Crystal record: Mg3In2Ge3 (Immm)

Mg3In2Ge3 was built from Mg3In2Sn3 (Immm) by replacing Sn by Ge.

We optimised the atoms and lattice with plane-wave r2SCAN in VASP, keeping the symmetry. For comparison we relaxed it with PBEsol (VASP) and the machine-learned potential PET-OMAD-S.

Computing times, on virtual CPUs of a shared AMD EPYC server
Method | k-points | One run
r2SCAN (VASP) | 8×8×8 | 5.2 min on 2 CPUs
PBEsol (VASP) | 8×8×8 | 3.8 min on 1 CPU
rSCAN (VASP) | 8×8×8 | 8.9 min on 1 CPU
PET-OMAD-S | n/a | under 1 s on 1 CPU
One run is the wall time to compute the 8-atom cell from scratch, at fixed geometry with those k-points, plus any analysis of its bands, orbitals and charges, which differs between methods.

The density of states is a broadened average over interpolated bands, and can be 20% or more from the value at the Fermi level itself.

data_Mg3In2Ge3
_symmetry_space_group_name_H-M 'Immm'
_symmetry_Int_Tables_number 71
_cell_length_a 3.898
_cell_length_b 4.223
_cell_length_c 20.548
_cell_angle_alpha 90
_cell_angle_beta 90
_cell_angle_gamma 90
loop_
_atom_site_label
_atom_site_fract_x
_atom_site_fract_y
_atom_site_fract_z
Mg1 0 0 0
Mg2 0 0.5 0.1132
In1 0 0 0.2227
Ge1 0 0 0.5
Ge2 0.5 0 0.1061

At 0 K, PET-OMAD-S finds it unstable, with imaginary vibration in a supercell of 32 atoms (down to 53i cm⁻¹).

Property | r2SCAN | PBEsol | PET-OMAD-S
Formation energy (eV/atom) | 0.000 | −0.050 | −0.048
Volume per atom (Å³) | 21.14 | 20.70 | 20.77
Bulk modulus (GPa) | n/a | n/a | 49
Density of states at E_F (states/eV per atom) | 0.37 | 0.43 | n/a

It has no band gap in r2SCAN, and the states at the Fermi level are mainly Ge p and In p. SG4 in the program VASP has no result, as its relaxation didn't settle in 14 steps.